Relaxed structures: Ta3Nb2Ru5

Shear strain was applied to Ta3Nb2Ru5 between [001] and [010]. The strain is the decrease of the right angle between them, in hundredths of a radian. Indices refer to the conventional cell of the ordered crystal (P2/m). On the cubic axes of the simpler crystal in which Nb and Ta aren't told apart, [001] is of the type <210> and [010] is of the type <100>. Only the atoms relaxed in the strained cells.

Ta3Nb2Ru5 (P2/m), +2.25% shear strain between [001] and [010], relaxed in PBE (Quantum ESPRESSO):
{"group": "P-1", "cell": {"a": 3.081, "b": 6.976, "c": 7.477, "alpha": 83.86, "beta": 88.71, "gamma": 89.86}, "sites": [["Nb", "2i", 0.4984, 0.1738, 0.9073], ["Ru", "1c", 0, 0.5, 0], ["Ru", "2i", 0, 0.1225, 0.2241], ["Ru", "2i", 0.0015, 0.7077, 0.4156], ["Ta", "1f", 0.5, 0, 0.5], ["Ta", "2i", 0.4999, 0.4298, 0.2898]]}

Ta3Nb2Ru5 (P2/m), +4.5% shear strain between [001] and [010], relaxed in PBE (Quantum ESPRESSO):
{"group": "P-1", "cell": {"a": 3.082, "b": 6.976, "c": 7.478, "alpha": 83.85, "beta": 87.42, "gamma": 89.72}, "sites": [["Nb", "2i", 0.4969, 0.1741, 0.9072], ["Ru", "1c", 0, 0.5, 0], ["Ru", "2i", 0.0001, 0.1226, 0.224], ["Ru", "2i", 0.0031, 0.7078, 0.4155], ["Ta", "1f", 0.5, 0, 0.5], ["Ta", "2i", 0.4999, 0.4296, 0.2901]]}

Ta3Nb2Ru5 (P2/m), +6.75% shear strain between [001] and [010], relaxed in PBE (Quantum ESPRESSO):
{"group": "P-1", "cell": {"a": 3.083, "b": 6.976, "c": 7.481, "alpha": 83.85, "beta": 86.13, "gamma": 89.59}, "sites": [["Nb", "2i", 0.4952, 0.1744, 0.907], ["Ru", "1c", 0, 0.5, 0], ["Ru", "2i", 0.0005, 0.1228, 0.2238], ["Ru", "2i", 0.0046, 0.7078, 0.4153], ["Ta", "1f", 0.5, 0, 0.5], ["Ta", "2i", 0.5, 0.5709, 0.7095]]}
